Relaxed structures: HfZrN2

One point defect at a time was put into HfZrN2: N vacancy (next to 6 Hf); Zr-on-Hf antisite; N interstitial. The perfect cell has 32 atoms. Its lattice was held, and the atoms relaxed.

A neutral N vacancy (next to 6 Hf) in HfZrN2 (P-3m1), 32-atom cell, relaxed in PBEsol (VASP):
{"group": "P-3m1", "cell": {"a": 6.283, "c": 10.829}, "sites": [["Hf", "2d", "1/3", "2/3", 0.3779], ["Hf", "6i", 0.1696, 0.3391, 0.6257], ["N", "1a", 0, 0, 0], ["N", "2c", 0, 0, 0.2598], ["N", "3e", 0, 0.5, 0], ["N", "3f", 0, 0.5, 0.5], ["N", "6i", 0.0003, 0.5001, 0.2533], ["Zr", "2d", "1/3", "2/3", 0.8753], ["Zr", "6i", 0.1665, 0.333, 0.1276]]}

A neutral Zr-on-Hf antisite in HfZrN2 (P-3m1), 32-atom cell, relaxed in PBEsol (VASP):
{"group": "P3m1", "cell": {"a": 6.283, "c": 10.829}, "sites": [["Hf", "1c", "2/3", "1/3", 0.3752], ["Hf", "3d", 0.1666, 0.3332, 0.3758], ["Hf", "3d", 0.5001, 0.0003, 0.6242], ["N", "1b", "1/3", "2/3", 0.2535], ["N", "1b", "1/3", "2/3", 0.4999], ["N", "1b", "1/3", "2/3", 0.7466], ["N", "1b", "1/3", "2/3", 0.9999], ["N", "3d", 0.333, 0.1665, 0.2532], ["N", "3d", 0.3331, 0.1665, 0.0003], ["N", "3d", 0.3369, 0.1685, 0.7474], ["N", "3d", 0.3369, 0.1685, 0.4992], ["Zr", "1a", 0, 0, 0.1259], ["Zr", "1a", 0, 0, 0.624], ["Zr", "1c", "2/3", "1/3", 0.8748], ["Zr", "3d", 0.0002, 0.5001, 0.126], ["Zr", "3d", 0.1666, 0.3332, 0.8741]]}

A neutral N interstitial in HfZrN2 (P-3m1), 32-atom cell, relaxed in PBEsol (VASP):
33
Lattice="3.1415 -5.4412 0 3.1415 5.4412 0 0 0 10.8293" pbc="T T T"
N 3.141 -0.002 0.044
N 1.573 2.629 0.023
N 4.71 2.629 0.023
Zr 3.141 -1.86 1.39
Zr 1.568 0.875 1.367
Zr 4.715 0.875 1.367
Zr 3.141 3.592 1.372
N 3.141 -5.436 2.748
N 1.571 -2.718 2.743
N 4.712 -2.718 2.743
N 3.141 0.003 2.742
Hf 3.141 1.864 4.045
Hf 3.141 -3.592 4.061
Hf 1.568 -0.871 4.067
Hf 4.715 -0.871 4.067
N 3.141 -5.387 5.44
N 1.573 -2.624 5.391
N 4.71 -2.624 5.391
N 3.141 0.002 5.372
Hf 1.665 1.009 6.626
Hf 4.618 1.009 6.626
Hf 3.141 -1.785 6.777
Hf 3.141 3.711 6.793
N 1.57 -2.717 8.081
N 4.713 -2.717 8.081
N 0.677 -0.011 8.089
N 3.141 -0.006 8.08
N 5.606 -0.011 8.089
Zr 3.141 -3.726 9.429
Zr 3.141 1.78 9.45
Zr 1.661 -1.009 9.599
Zr 4.622 -1.009 9.599
N 3.141 5.393 10.808
